Relaxed structures: Cu2SnTe3

Biaxial strain was applied to Cu2SnTe3 in the (001) plane. Positive strain is tensile. The atoms and the rest of the lattice relaxed, so that the only stress is the imposed one.

Cu2SnTe3 (Imm2), relaxed in LDA (CP2K):
{"group": "Imm2", "cell": {"a": 4.307, "b": 12.818, "c": 6.004}, "sites": [["Cu", "4d", 0, 0.3299, 0.0007], ["Sn", "2a", 0, 0, 0.0267], ["Te", "2b", 0, 0.5, 0.2198], ["Te", "4d", 0, 0.1804, 0.2787]]}

Cu2SnTe3 (Imm2), -1.6% biaxial strain in the (001) plane, relaxed in r2SCAN (our DFT code):
{"group": "Imm2", "cell": {"a": 4.292, "b": 12.778, "c": 6.195}, "sites": [["Cu", "4d", 0, 0.3299, 0.0007], ["Sn", "2a", 0, 0, 0.0271], ["Te", "2b", 0, 0.5, 0.2232], ["Te", "4d", 0, 0.1804, 0.2768]]}

Cu2SnTe3 (Imm2), -1.6% biaxial strain in the (001) plane, relaxed in PBEsol (our DFT code):
{"group": "Imm2", "cell": {"a": 4.255, "b": 12.676, "c": 6.148}, "sites": [["Cu", "4d", 0, 0.3296, 0.999], ["Sn", "2a", 0, 0, 0.9734], ["Te", "2b", 0, 0.5, 0.7816], ["Te", "4d", 0, 0.182, 0.7208]]}

Cu2SnTe3 (Imm2), -1.6% biaxial strain in the (001) plane, relaxed in HSE06 (our DFT code):
{"group": "Imm2", "cell": {"a": 4.306, "b": 12.814, "c": 6.218}, "sites": [["Cu", "4d", 0, 0.3304, 0.9994], ["Sn", "2a", 0, 0, 0.029], ["Te", "2b", 0, 0.5, 0.2322], ["Te", "4d", 0, 0.1781, 0.2726]]}

Cu2SnTe3 (Imm2), -1.6% biaxial strain in the (001) plane, relaxed in HSE12s (our DFT code):
{"group": "Imm2", "cell": {"a": 4.313, "b": 12.839, "c": 6.238}, "sites": [["Cu", "4d", 0, 0.3304, 0.9992], ["Sn", "2a", 0, 0, 0.0294], ["Te", "2b", 0, 0.5, 0.2358], ["Te", "4d", 0, 0.1771, 0.2709]]}

Cu2SnTe3 (Imm2), -0.8% biaxial strain in the (001) plane, relaxed in r2SCAN (our DFT code):
{"group": "Imm2", "cell": {"a": 4.327, "b": 12.882, "c": 6.139}, "sites": [["Cu", "4d", 0, 0.3297, 0.0007], ["Sn", "2a", 0, 0, 0.027], ["Te", "2b", 0, 0.5, 0.2223], ["Te", "4d", 0, 0.18, 0.2772]]}

Cu2SnTe3 (Imm2), -0.8% biaxial strain in the (001) plane, relaxed in PBEsol (our DFT code):
{"group": "Imm2", "cell": {"a": 4.289, "b": 12.779, "c": 6.086}, "sites": [["Cu", "4d", 0, 0.3297, 0.0008], ["Sn", "2a", 0, 0, 0.0268], ["Te", "2b", 0, 0.5, 0.2178], ["Te", "4d", 0, 0.1817, 0.2795]]}

Cu2SnTe3 (Imm2), -0.8% biaxial strain in the (001) plane, relaxed in HSE06 (our DFT code):
{"group": "Imm2", "cell": {"a": 4.341, "b": 12.918, "c": 6.163}, "sites": [["Cu", "4d", 0, 0.3302, 0.9994], ["Sn", "2a", 0, 0, 0.029], ["Te", "2b", 0, 0.5, 0.2314], ["Te", "4d", 0, 0.1777, 0.273]]}

Cu2SnTe3 (Imm2), -0.8% biaxial strain in the (001) plane, relaxed in HSE12s (our DFT code):
{"group": "Imm2", "cell": {"a": 4.348, "b": 12.944, "c": 6.183}, "sites": [["Cu", "4d", 0, 0.3302, 0.9992], ["Sn", "2a", 0, 0, 0.0293], ["Te", "2b", 0, 0.5, 0.235], ["Te", "4d", 0, 0.1766, 0.2713]]}

Cu2SnTe3 (Imm2), +0.8% biaxial strain in the (001) plane, relaxed in r2SCAN (our DFT code):
{"group": "Imm2", "cell": {"a": 4.397, "b": 13.089, "c": 6.024}, "sites": [["Cu", "4d", 0, 0.3297, 0.0006], ["Sn", "2a", 0, 0, 0.027], ["Te", "2b", 0, 0.5, 0.2209], ["Te", "4d", 0, 0.1794, 0.2781]]}

Cu2SnTe3 (Imm2), +0.8% biaxial strain in the (001) plane, relaxed in PBEsol (our DFT code):
{"group": "Imm2", "cell": {"a": 4.358, "b": 12.985, "c": 5.962}, "sites": [["Cu", "4d", 0, 0.3298, 0.9993], ["Sn", "2a", 0, 0, 0.9732], ["Te", "2b", 0, 0.5, 0.7838], ["Te", "4d", 0, 0.181, 0.7195]]}

Cu2SnTe3 (Imm2), +0.8% biaxial strain in the (001) plane, relaxed in HSE06 (our DFT code):
{"group": "Imm2", "cell": {"a": 4.411, "b": 13.127, "c": 6.051}, "sites": [["Cu", "4d", 0, 0.3299, 0.9992], ["Sn", "2a", 0, 0, 0.0289], ["Te", "2b", 0, 0.5, 0.23], ["Te", "4d", 0, 0.1768, 0.274]]}

Cu2SnTe3 (Imm2), +0.8% biaxial strain in the (001) plane, relaxed in HSE12s (our DFT code):
{"group": "Imm2", "cell": {"a": 4.418, "b": 13.152, "c": 6.072}, "sites": [["Cu", "4d", 0, 0.3299, 0.001], ["Sn", "2a", 0, 0, 0.9708], ["Te", "2b", 0, 0.5, 0.7664], ["Te", "4d", 0, 0.1756, 0.7277]]}

Cu2SnTe3 (Imm2), +1.6% biaxial strain in the (001) plane, relaxed in r2SCAN (our DFT code):
{"group": "Imm2", "cell": {"a": 4.432, "b": 13.193, "c": 5.965}, "sites": [["Cu", "4d", 0, 0.3296, 0.0006], ["Sn", "2a", 0, 0, 0.0269], ["Te", "2b", 0, 0.5, 0.2201], ["Te", "4d", 0, 0.179, 0.2786]]}

Cu2SnTe3 (Imm2), +1.6% biaxial strain in the (001) plane, relaxed in PBEsol (our DFT code):
{"group": "Imm2", "cell": {"a": 4.393, "b": 13.088, "c": 5.9}, "sites": [["Cu", "4d", 0, 0.3299, 0.0006], ["Sn", "2a", 0, 0, 0.0268], ["Te", "2b", 0, 0.5, 0.2153], ["Te", "4d", 0, 0.1808, 0.281]]}

Cu2SnTe3 (Imm2), +1.6% biaxial strain in the (001) plane, relaxed in HSE06 (our DFT code):
{"group": "Imm2", "cell": {"a": 4.446, "b": 13.231, "c": 5.995}, "sites": [["Cu", "4d", 0, 0.3298, 0.9991], ["Sn", "2a", 0, 0, 0.0289], ["Te", "2b", 0, 0.5, 0.2294], ["Te", "4d", 0, 0.1763, 0.2744]]}

Cu2SnTe3 (Imm2), +1.6% biaxial strain in the (001) plane, relaxed in HSE12s (our DFT code):
{"group": "Imm2", "cell": {"a": 4.453, "b": 13.257, "c": 6.016}, "sites": [["Cu", "4d", 0, 0.3297, 0.9988], ["Sn", "2a", 0, 0, 0.0292], ["Te", "2b", 0, 0.5, 0.233], ["Te", "4d", 0, 0.1751, 0.2728]]}

Cu2SnTe3 (Imm2), +1.6% biaxial strain in the (001) plane, relaxed in LDA (CP2K):
{"group": "Imm2", "cell": {"a": 4.376, "b": 13.021, "c": 5.883}, "sites": [["Cu", "4d", 0, 0.33, 0.9995], ["Sn", "2a", 0, 0, 0.9734], ["Te", "2b", 0, 0.5, 0.7818], ["Te", "4d", 0, 0.1799, 0.7203]]}

Cu2SnTe3 (Imm2), +1.6% biaxial strain in the (001) plane, other dimensions held, relaxed in r2SCAN (our DFT code):
{"group": "Imm2", "cell": {"a": 4.432, "b": 13.193, "c": 6.081}, "sites": [["Cu", "4d", 0, 0.3295, 0.0009], ["Sn", "2a", 0, 0, 0.0266], ["Te", "2b", 0, 0.5, 0.2217], ["Te", "4d", 0, 0.1789, 0.2776]]}

Cu2SnTe3 (Imm2), +1.6% biaxial strain in the (001) plane, other dimensions held, relaxed in PBEsol (our DFT code):
{"group": "Imm2", "cell": {"a": 4.393, "b": 13.088, "c": 6.024}, "sites": [["Cu", "4d", 0, 0.3296, 0.9988], ["Sn", "2a", 0, 0, 0.9738], ["Te", "2b", 0, 0.5, 0.7834], ["Te", "4d", 0, 0.1807, 0.7199]]}

Cu2SnTe3 (Imm2), +1.6% biaxial strain in the (001) plane, other dimensions held, relaxed in HSE06 (our DFT code):
{"group": "Imm2", "cell": {"a": 4.446, "b": 13.231, "c": 6.107}, "sites": [["Cu", "4d", 0, 0.3297, 0.9991], ["Sn", "2a", 0, 0, 0.0289], ["Te", "2b", 0, 0.5, 0.2317], ["Te", "4d", 0, 0.1762, 0.2732]]}

Cu2SnTe3 (Imm2), +1.6% biaxial strain in the (001) plane, other dimensions held, relaxed in HSE12s (our DFT code):
{"group": "Imm2", "cell": {"a": 4.453, "b": 13.257, "c": 6.128}, "sites": [["Cu", "4d", 0, 0.3296, 0.9986], ["Sn", "2a", 0, 0, 0.0295], ["Te", "2b", 0, 0.5, 0.2357], ["Te", "4d", 0, 0.175, 0.2715]]}
